Relaxed structures: Ca2PtAu

In Ca2PtAu, every Pt atom was replaced by Pd or Ag. Each began in the structure of Ca2PtAu, and the atoms and the lattice relaxed within its symmetry.

Ca2PtAu (Amm2), relaxed in r2SCAN (our DFT code):
{"group": "Amm2", "cell": {"a": 4.415, "b": 4.008, "c": 10.819}, "sites": [["Au", "2b", 0.5, 0, 0.5622], ["Ca", "2a", 0, 0, 0.9995], ["Ca", "2b", 0.5, 0, 0.2811], ["Pt", "2a", 0, 0, 0.7208]]}

Ca2PtAu (Amm2), relaxed in PBEsol (our DFT code):
{"group": "Amm2", "cell": {"a": 4.398, "b": 3.952, "c": 10.722}, "sites": [["Au", "2b", 0.5, 0, 0.563], ["Ca", "2a", 0, 0, 0.9994], ["Ca", "2b", 0.5, 0, 0.2815], ["Pt", "2a", 0, 0, 0.7198]]}

Ca2PtAu (Amm2), relaxed in rSCAN (VASP):
{"group": "Amm2", "cell": {"a": 4.426, "b": 4.01, "c": 10.839}, "sites": [["Au", "2b", 0.5, 0, 0.5617], ["Ca", "2a", 0, 0, 0.9999], ["Ca", "2b", 0.5, 0, 0.2809], ["Pt", "2a", 0, 0, 0.7211]]}

Ca2PtAu (Amm2), relaxed in rev-vdW-DF2 (CP2K):
{"group": "Amm2", "cell": {"a": 4.437, "b": 3.996, "c": 10.825}, "sites": [["Au", "2b", 0.5, 0, 0.5612], ["Ca", "2a", 0, 0, 0.9997], ["Ca", "2b", 0.5, 0, 0.2811], ["Pt", "2a", 0, 0, 0.7215]]}

Ca2PdAu (Amm2), relaxed in PBEsol (our DFT code):
{"group": "Amm2", "cell": {"a": 4.411, "b": 3.96, "c": 10.797}, "sites": [["Au", "2b", 0.5, 0, 0.5635], ["Ca", "2a", 0, 0, 0.0004], ["Ca", "2b", 0.5, 0, 0.2814], ["Pd", "2a", 0, 0, 0.7184]]}

Ca2PdAu (Amm2), relaxed in rSCAN (VASP):
{"group": "Amm2", "cell": {"a": 4.438, "b": 4.023, "c": 10.927}, "sites": [["Au", "2b", 0.5, 0, 0.5627], ["Ca", "2a", 0, 0, 0.0007], ["Ca", "2b", 0.5, 0, 0.2812], ["Pd", "2a", 0, 0, 0.719]]}

Ca2PdAu (Amm2), relaxed in rev-vdW-DF2 (CP2K):
{"group": "Amm2", "cell": {"a": 4.452, "b": 3.998, "c": 10.886}, "sites": [["Au", "2b", 0.5, 0, 0.5619], ["Ca", "2a", 0, 0, 0.0004], ["Ca", "2b", 0.5, 0, 0.2809], ["Pd", "2a", 0, 0, 0.7204]]}

Ca2AgAu (Amm2), relaxed in PBEsol (our DFT code):
{"group": "Amm2", "cell": {"a": 4.578, "b": 3.961, "c": 11.047}, "sites": [["Ag", "2a", 0, 0, 0.7165], ["Au", "2b", 0.5, 0, 0.5642], ["Ca", "2a", 0, 0, 0.0004], ["Ca", "2b", 0.5, 0, 0.2824]]}

Ca2AgAu (Amm2), relaxed in rSCAN (VASP):
{"group": "Amm2", "cell": {"a": 4.608, "b": 4.042, "c": 11.175}, "sites": [["Ag", "2a", 0, 0, 0.7171], ["Au", "2b", 0.5, 0, 0.5636], ["Ca", "2a", 0, 0, 0.001], ["Ca", "2b", 0.5, 0, 0.2819]]}

Ca2AgAu (Amm2), relaxed in rev-vdW-DF2 (CP2K):
{"group": "Amm2", "cell": {"a": 4.625, "b": 3.992, "c": 11.172}, "sites": [["Ag", "2a", 0, 0, 0.7188], ["Au", "2b", 0.5, 0, 0.5618], ["Ca", "2a", 0, 0, 0.001], ["Ca", "2b", 0.5, 0, 0.2819]]}
